Relaxed structures: Ca2PdAuP2

In Ca2PdAuP2, a fraction x of the Pd atoms was replaced by Pt. Every composition used one cell of 12 atoms with 2 of these sites, and the atoms and the lattice relaxed.

Ca2PdAuP2 (Amm2), relaxed in r2SCAN (our DFT code):
{"group": "Amm2", "cell": {"a": 8.202, "b": 4.154, "c": 7.176}, "sites": [["Au", "2b", 0.5, 0, 0.6668], ["Ca", "4c", 0.2391, 0, 0.0002], ["P", "2a", 0, 0, 0.6668], ["P", "2b", 0.5, 0, 0.3324], ["Pd", "2a", 0, 0, 0.3336]]}

Ca2PdAuP2 (Amm2), relaxed in PBEsol (our DFT code):
{"group": "Amm2", "cell": {"a": 8.128, "b": 4.121, "c": 7.122}, "sites": [["Au", "2b", 0.5, 0, 0.3333], ["Ca", "4c", 0.2394, 0, 0.9998], ["P", "2a", 0, 0, 0.3332], ["P", "2b", 0.5, 0, 0.6675], ["Pd", "2a", 0, 0, 0.6665]]}

Ca2PdAuP2 (Amm2), relaxed in r2SCAN-L (VASP):
{"group": "Amm2", "cell": {"a": 8.128, "b": 4.177, "c": 7.226}, "sites": [["Au", "2b", 0.5, 0, 0.3332], ["Ca", "4c", 0.2394, 0, 0.9998], ["P", "2a", 0, 0, 0.3334], ["P", "2b", 0.5, 0, 0.6673], ["Pd", "2a", 0, 0, 0.6665]]}

Ca2PdAuP2 (Amm2), relaxed in r2SCAN+SOC (our DFT code):
{"group": "Amm2", "cell": {"a": 8.222, "b": 4.143, "c": 7.162}, "sites": [["Au", "2b", 0.5, 0, 0.3334], ["Ca", "4c", 0.2394, 0, 0.9998], ["P", "2a", 0, 0, 0.3332], ["P", "2b", 0.5, 0, 0.6673], ["Pd", "2a", 0, 0, 0.6665]]}

Ca2PdAuP2 (Amm2), relaxed in HSEsol (our DFT code):
{"group": "Amm2", "cell": {"a": 8.126, "b": 4.123, "c": 7.118}, "sites": [["Au", "2b", 0.5, 0, 0.3332], ["Ca", "4c", 0.2386, 0, 0.9997], ["P", "2a", 0, 0, 0.333], ["P", "2b", 0.5, 0, 0.6679], ["Pd", "2a", 0, 0, 0.6664]]}

Ca4PdPtAu2P4 (Imm2), relaxed in PBEsol (our DFT code):
{"group": "Imm2", "cell": {"a": 4.108, "b": 16.349, "c": 7.118}, "sites": [["Au", "4d", 0, 0.2501, 0.6668], ["Ca", "4d", 0, 0.1202, 0.0001], ["Ca", "4d", 0, 0.3798, 0.0002], ["P", "2a", 0, 0, 0.6687], ["P", "2b", 0, 0.5, 0.6641], ["P", "4d", 0, 0.2486, 0.3331], ["Pd", "2a", 0, 0, 0.3341], ["Pt", "2b", 0, 0.5, 0.3329]]}

Ca4PdPtAu2P4 (Imm2), relaxed in r2SCAN-L (VASP):
{"group": "Imm2", "cell": {"a": 4.163, "b": 16.346, "c": 7.217}, "sites": [["Au", "4d", 0, 0.2501, 0.6669], ["Ca", "4d", 0, 0.1202, 0.9999], ["Ca", "4d", 0, 0.3798, 0.0004], ["P", "2a", 0, 0, 0.669], ["P", "2b", 0, 0.5, 0.6634], ["P", "4d", 0, 0.2482, 0.3333], ["Pd", "2a", 0, 0, 0.334], ["Pt", "2b", 0, 0.5, 0.3327]]}

Ca4PdPtAu2P4 (Imm2), relaxed in r2SCAN+SOC (our DFT code):
{"group": "Imm2", "cell": {"a": 4.13, "b": 16.553, "c": 7.141}, "sites": [["Au", "4d", 0, 0.2501, 0.6667], ["Ca", "4d", 0, 0.12, 0.9999], ["Ca", "4d", 0, 0.3801, 0.0005], ["P", "2a", 0, 0, 0.6701], ["P", "2b", 0, 0.5, 0.6632], ["P", "4d", 0, 0.2483, 0.3328], ["Pd", "2a", 0, 0, 0.334], ["Pt", "2b", 0, 0.5, 0.3328]]}

Ca4PdPtAu2P4 (Imm2), relaxed in HSEsol (our DFT code):
{"group": "Imm2", "cell": {"a": 4.107, "b": 16.359, "c": 7.115}, "sites": [["Au", "4d", 0, 0.25, 0.3331], ["Ca", "4d", 0, 0.1197, 0.9995], ["Ca", "4d", 0, 0.3806, 0.0001], ["P", "2a", 0, 0, 0.3302], ["P", "2b", 0, 0.5, 0.3372], ["P", "4d", 0, 0.2486, 0.6672], ["Pd", "2a", 0, 0, 0.6658], ["Pt", "2b", 0, 0.5, 0.6672]]}

Ca4PdPtAu2P4 (Imm2), relaxed in HSE06 (our DFT code):
{"group": "Imm2", "cell": {"a": 4.141, "b": 16.542, "c": 7.174}, "sites": [["Au", "4d", 0, 0.25, 0.667], ["Ca", "4d", 0, 0.1196, 0.0004], ["Ca", "4d", 0, 0.3807, 0.0001], ["P", "2a", 0, 0, 0.6703], ["P", "2b", 0, 0.5, 0.662], ["P", "4d", 0, 0.2486, 0.3328], ["Pd", "2a", 0, 0, 0.3343], ["Pt", "2b", 0, 0.5, 0.3328]]}

Ca2PtAuP2 (Amm2), relaxed in r2SCAN (our DFT code):
{"group": "Amm2", "cell": {"a": 8.307, "b": 4.129, "c": 7.139}, "sites": [["Au", "2b", 0.5, 0, 0.6667], ["Ca", "4c", 0.2406, 0, 0.0002], ["P", "2a", 0, 0, 0.6668], ["P", "2b", 0.5, 0, 0.3326], ["Pt", "2a", 0, 0, 0.3336]]}

Ca2PtAuP2 (Amm2), relaxed in PBEsol (our DFT code):
{"group": "Amm2", "cell": {"a": 8.224, "b": 4.102, "c": 7.097}, "sites": [["Au", "2b", 0.5, 0, 0.3333], ["Ca", "4c", 0.2409, 0, 0.9999], ["P", "2a", 0, 0, 0.3332], ["P", "2b", 0.5, 0, 0.6673], ["Pt", "2a", 0, 0, 0.6664]]}

Ca2PtAuP2 (Amm2), relaxed in r2SCAN-L (VASP):
{"group": "Amm2", "cell": {"a": 8.223, "b": 4.156, "c": 7.192}, "sites": [["Au", "2b", 0.5, 0, 0.3332], ["Ca", "4c", 0.241, 0, 0.9999], ["P", "2a", 0, 0, 0.3334], ["P", "2b", 0.5, 0, 0.6672], ["Pt", "2a", 0, 0, 0.6665]]}

Ca2PtAuP2 (Amm2), relaxed in r2SCAN+SOC (our DFT code):
{"group": "Amm2", "cell": {"a": 8.333, "b": 4.118, "c": 7.115}, "sites": [["Au", "2b", 0.5, 0, 0.3333], ["Ca", "4c", 0.2402, 0, 0.9998], ["P", "2a", 0, 0, 0.333], ["P", "2b", 0.5, 0, 0.6674], ["Pt", "2a", 0, 0, 0.6667]]}

Ca2PtAuP2 (Amm2), relaxed in HSEsol (our DFT code):
{"group": "Amm2", "cell": {"a": 8.238, "b": 4.101, "c": 7.082}, "sites": [["Au", "2b", 0.5, 0, 0.6668], ["Ca", "4c", 0.2402, 0, 0.0003], ["P", "2a", 0, 0, 0.6669], ["P", "2b", 0.5, 0, 0.3321], ["Pt", "2a", 0, 0, 0.3336]]}
